Crystal record: CaAuAs (I41md)

This crystal was modelled from CaAuAs (P63mc) by relaxing it anew from a structure of space group I41md.

The geometry is from PBEsol (VASP, 450 eV cutoff) under symmetry constraints. Single-point runs followed with the hybrid HSE06 (VASP). Values from the machine-learned potential PET-OMAD-S and mBEEF (VASP) follow a separate relaxation.

Computing times, on virtual CPUs of a shared Intel Xeon server
Method | k-points | One run
PBEsol (VASP) | 9×9×9 | not given
r2SCAN (GPAW) | 9×9×9 | 12 min on 6 CPUs
mBEEF (VASP) | 9×9×9 | not given
HSE06 (VASP) | 8×8×8 | not given
PET-OMAD-S | n/a | under 1 s on 1 CPU
One run is the wall time to compute the 6-atom cell from scratch, at fixed geometry with those k-points, plus any analysis of its bands, orbitals and charges, which differs between methods. HSE06 (VASP) takes its exact exchange from every second k-point along each axis.

HSE06 tends to make a metal's bands too wide and its moments too large, so a GGA is often nearer to measurement. mBEEF is a meta-GGA that was fitted to molecules, solids and adsorption together. The density of states is a broadened average over interpolated bands, and can be 20% or more from the value at the Fermi level itself.

The crystal is tetragonal (I41md). Its primitive cell in POSCAR format:
CaAuAs
1.0
0 -4.2034 0
-4.2034 0 0
2.1017 -2.1017 -7.6466
Ca As Au
2 2 2
Direct
0.9997 0.0003 0.0005
0.7497 0.7503 0.5005
0.5808 0.4192 0.8384
0.3308 0.1692 0.3384
0.4177 0.5823 0.1646
0.1677 0.3323 0.6646

At 0 K, PET-OMAD-S finds no imaginary vibration in a supercell of 24 atoms. In PBEsol another structure, of space group P63mc, lies 75 meV/atom lower.

Method | Formation energy (eV/atom) | Volume per atom (Å³) | Bulk modulus (GPa) | Density of states at E_F (states/eV per atom)
PBEsol | −0.811 | 22.52 | n/a | 0.33
HSE06 | n/a | n/a | n/a | 0.19
PET-OMAD-S | −0.816 | 22.51 | 69 | n/a
mBEEF | −0.977 | 23.02 | n/a | 0.27

It has no band gap in PBEsol. It has none in HSE06 either.

A sample of this composition has been made, with a cell that fits P63/mmc (Malick et al., 2022).